Crystal record: TaMoAu2 (Pmmm)

TaMoAu2 was derived from TaMoIr2 (Pmmm) by replacing Ir by Au.

How was it computed?
We optimised the atoms and lattice with plane-wave r2SCAN in our DFT code, keeping the symmetry. For comparison we relaxed it with PBEsol (our DFT code).

Computing times, on virtual CPUs of a shared Intel Xeon server
Method | k-points | One run
r2SCAN (our DFT code) | 13×9×6 | 81 s on 1 CPU
PBEsol (our DFT code) | 13×9×6 | 55 s on 1 CPU
MS1 (VASP) | 13×9×6 | not given
MS2 (GPAW) | 13×9×6 | not given
HSE06 (our DFT code) | 11×7×5 | 1.8 min on 2 CPUs
PBEsol+DMFT (w2dynamics) | 16×12×8 | not given
One run is the wall time to compute the 4-atom cell from scratch, at fixed geometry with those k-points, plus any analysis of its bands, orbitals and charges, which differs between methods. DMFT's k-points and times are for primitive cells, which can have fewer atoms, and one run covers its bands and all the iterations of its loop.

The plasma energy is the unscreened one, from the bands' slopes on the Fermi surface, which was sampled on a fine grid of its own, and not on the k-mesh. It is not the plasmon's energy, which is shifted by transitions between bands. Among metals that have been measured, Drude fits to optical data mostly come within 10% of such values for simple and noble metals. They are up to about 40% lower for transition metals and their compounds, and lower still for strongly correlated ones. The mean over directions is a root mean square. Spin-orbit coupling can matter with Au and Ta: in tests on metals with 5d elements, it lowered the plasma energy by 5% typically and 17% at most. The product ρλ of resistivity and mean free path follows from the Fermi surface alone, which was sampled on a fine grid of its own, and not on the k-mesh. It assumes one mean free path λ for all electrons, and gives neither ρ nor λ by itself. The smaller it is, the less resistivity a thin film's or wire's surfaces add. As a guide to real films it is rough: among metals that have been measured, fits to resistivity against thickness match it for some, and are larger for most, at times tenfold. The mean over directions is a harmonic one. Spin-orbit coupling can matter with Au and Ta: in tests on W and Pt, it raised ρλ by 10 to 25%.

What does the calculation predict?
Method | Formation energy (eV/atom) | Volume per atom (Å³) | Drude plasma energy (mean over directions), in eV | Resistivity times mean free path, ρλ (mean over directions), in 10⁻¹⁶ Ω m²
r2SCAN | 0.118 | 16.70 | 6.04 | 7.77
PBEsol | 0.066 | 16.36 | 6.12 | 7.26

It has no band gap in r2SCAN, and the states at the Fermi level are mainly Mo d and Ta d. It has none in HSE06 either. Dynamical mean-field theory (PBEsol+DMFT in w2dynamics; U = 3.2 eV and J = 0.53 eV on Mo d) describes the paramagnet at 600 K. Such results depend on U and J. The paramagnet is a Fermi liquid. It has a mass enhancement of 1.1 and no large unscreened d moment.

What is known of its stability?
At 0 K, PBEsol finds no imaginary vibration at the zone centre, though the machine-learned potential MACE-MPA-0 finds it unstable, with imaginary vibration in a supercell of 64 atoms (down to 64i cm⁻¹). In r2SCAN it is unstable against its elements.

Where are the atoms?
{"space_group": "Pmmm (No. 47)", "abc_angstrom": [2.797, 4.283, 5.577], "angles": [90, 90, 90], "sites": [["Mo", "1c", 0, 0, 0.5], ["Ta", "1a", 0, 0, 0], ["Au", "2t", 0.5, 0.5, 0.2533]]}